Relaxed structures: PdCuIn2

In PdCuIn2, every Pd atom was replaced by Ni, Ag or Au. Each began in the structure of PdCuIn2, and the atoms and the lattice relaxed within its symmetry.

PdCuIn2 (P-6m2), unstable to distortion according to a learned potential, relaxed in PBEsol (our DFT code):
{"group": "P-6m2", "cell": {"a": 3.11, "c": 8.381}, "sites": [["Cu", "1b", 0, 0, 0.5], ["In", "2h", "1/3", "2/3", 0.2525], ["Pd", "1e", "2/3", "1/3", 0]]}

PdCuIn2 (P-6m2), unstable to distortion according to a learned potential, relaxed in BEEF-vdW (VASP):
{"group": "P-6m2", "cell": {"a": 3.227, "c": 8.573}, "sites": [["Cu", "1b", 0, 0, 0.5], ["In", "2h", "1/3", "2/3", 0.2511], ["Pd", "1e", "2/3", "1/3", 0]]}

PdCuIn2 (P-6m2), unstable to distortion according to a learned potential, relaxed in HISS (our DFT code):
{"group": "P-6m2", "cell": {"a": 3.165, "c": 8.381}, "sites": [["Cu", "1b", 0, 0, 0.5], ["In", "2h", "1/3", "2/3", 0.2493], ["Pd", "1e", "2/3", "1/3", 0]]}

PdCuIn2 (P-6m2), unstable to distortion according to a learned potential, relaxed in HSE06 (our DFT code):
{"group": "P-6m2", "cell": {"a": 3.181, "c": 8.385}, "sites": [["Cu", "1b", 0, 0, 0.5], ["In", "2h", "1/3", "2/3", 0.2496], ["Pd", "1e", "2/3", "1/3", 0]]}

NiCuIn2 (P-6m2), unstable to distortion according to a learned potential, relaxed in PBEsol (our DFT code):
{"group": "P-6m2", "cell": {"a": 3.059, "c": 8.137}, "sites": [["Cu", "1b", 0, 0, 0.5], ["In", "2h", "1/3", "2/3", 0.2409], ["Ni", "1e", "2/3", "1/3", 0]]}

NiCuIn2 (P-6m2), unstable to distortion according to a learned potential, relaxed in BEEF-vdW (VASP):
{"group": "P-6m2", "cell": {"a": 3.161, "c": 8.346}, "sites": [["Cu", "1b", 0, 0, 0.5], ["In", "2h", "1/3", "2/3", 0.239], ["Ni", "1e", "2/3", "1/3", 0]]}

NiCuIn2 (P-6m2), unstable to distortion according to a learned potential, relaxed in HISS (our DFT code):
{"group": "P-6m2", "cell": {"a": 3.115, "c": 8.072}, "sites": [["Cu", "1b", 0, 0, 0.5], ["In", "2h", "1/3", "2/3", 0.2354], ["Ni", "1e", "2/3", "1/3", 0]]}

NiCuIn2 (P-6m2), unstable to distortion according to a learned potential, relaxed in HSE06 (our DFT code):
{"group": "P-6m2", "cell": {"a": 3.133, "c": 8.092}, "sites": [["Cu", "1b", 0, 0, 0.5], ["In", "2h", "1/3", "2/3", 0.2364], ["Ni", "1e", "2/3", "1/3", 0]]}

AgCuIn2 (P-6m2), unstable to distortion according to a learned potential, relaxed in r2SCAN (our DFT code):
{"group": "P-6m2", "cell": {"a": 3.185, "c": 8.738}, "sites": [["Ag", "1e", "2/3", "1/3", 0], ["Cu", "1b", 0, 0, 0.5], ["In", "2h", "1/3", "2/3", 0.2679]]}

AgCuIn2 (P-6m2), unstable to distortion according to a learned potential, relaxed in BEEF-vdW (VASP):
{"group": "P-6m2", "cell": {"a": 3.269, "c": 8.991}, "sites": [["Ag", "1e", "2/3", "1/3", 0], ["Cu", "1b", 0, 0, 0.5], ["In", "2h", "1/3", "2/3", 0.2679]]}

AgCuIn2 (P-6m2), unstable to distortion according to a learned potential, relaxed in HISS (our DFT code):
{"group": "P-6m2", "cell": {"a": 3.187, "c": 8.856}, "sites": [["Ag", "1e", "2/3", "1/3", 0], ["Cu", "1b", 0, 0, 0.5], ["In", "2h", "1/3", "2/3", 0.2662]]}

AgCuIn2 (P-6m2), unstable to distortion according to a learned potential, relaxed in HSE06 (our DFT code):
{"group": "P-6m2", "cell": {"a": 3.208, "c": 8.84}, "sites": [["Ag", "1e", "2/3", "1/3", 0], ["Cu", "1b", 0, 0, 0.5], ["In", "2h", "1/3", "2/3", 0.2662]]}

AuCuIn2 (P-6m2), unstable to distortion according to a learned potential, relaxed in PBEsol (our DFT code):
{"group": "P-6m2", "cell": {"a": 3.245, "c": 8.306}, "sites": [["Au", "1e", "2/3", "1/3", 0], ["Cu", "1b", 0, 0, 0.5], ["In", "2h", "1/3", "2/3", 0.2636]]}

AuCuIn2 (P-6m2), unstable to distortion according to a learned potential, relaxed in BEEF-vdW (VASP):
{"group": "P-6m2", "cell": {"a": 3.411, "c": 8.449}, "sites": [["Au", "1e", "2/3", "1/3", 0], ["Cu", "1b", 0, 0, 0.5], ["In", "2h", "1/3", "2/3", 0.263]]}

AuCuIn2 (P-6m2), unstable to distortion according to a learned potential, relaxed in HISS (our DFT code):
{"group": "P-6m2", "cell": {"a": 3.226, "c": 8.595}, "sites": [["Au", "1e", "2/3", "1/3", 0], ["Cu", "1b", 0, 0, 0.5], ["In", "2h", "1/3", "2/3", 0.2612]]}

AuCuIn2 (P-6m2), unstable to distortion according to a learned potential, relaxed in HSE06 (our DFT code):
{"group": "P-6m2", "cell": {"a": 3.26, "c": 8.547}, "sites": [["Au", "1e", "2/3", "1/3", 0], ["Cu", "1b", 0, 0, 0.5], ["In", "2h", "1/3", "2/3", 0.2608]]}

AgCuIn2 (P-6m2), held on the lattice of PdCuIn2, relaxed in r2SCAN (our DFT code):
{"group": "P-6m2", "cell": {"a": 3.151, "c": 8.372}, "sites": [["Ag", "1e", "2/3", "1/3", 0], ["Cu", "1b", 0, 0, 0.5], ["In", "2h", "1/3", "2/3", 0.2672]]}

AgCuIn2 (P-6m2), held on the lattice of PdCuIn2, relaxed in PBEsol (our DFT code):
{"group": "P-6m2", "cell": {"a": 3.11, "c": 8.381}, "sites": [["Ag", "1e", "2/3", "1/3", 0], ["Cu", "1b", 0, 0, 0.5], ["In", "2h", "1/3", "2/3", 0.2663]]}

AgCuIn2 (P-6m2), held on the lattice of PdCuIn2, relaxed in BEEF-vdW (VASP):
{"group": "P-6m2", "cell": {"a": 3.226, "c": 8.574}, "sites": [["Ag", "1e", "2/3", "1/3", 0], ["Cu", "1b", 0, 0, 0.5], ["In", "2h", "1/3", "2/3", 0.2672]]}

AgCuIn2 (P-6m2), held on the lattice of PdCuIn2, relaxed in HISS (our DFT code):
{"group": "P-6m2", "cell": {"a": 3.165, "c": 8.38}, "sites": [["Ag", "1e", "2/3", "1/3", 0], ["Cu", "1b", 0, 0, 0.5], ["In", "2h", "1/3", "2/3", 0.266]]}

AgCuIn2 (P-6m2), held on the lattice of PdCuIn2, relaxed in HSE06 (our DFT code):
{"group": "P-6m2", "cell": {"a": 3.181, "c": 8.386}, "sites": [["Ag", "1e", "2/3", "1/3", 0], ["Cu", "1b", 0, 0, 0.5], ["In", "2h", "1/3", "2/3", 0.2659]]}
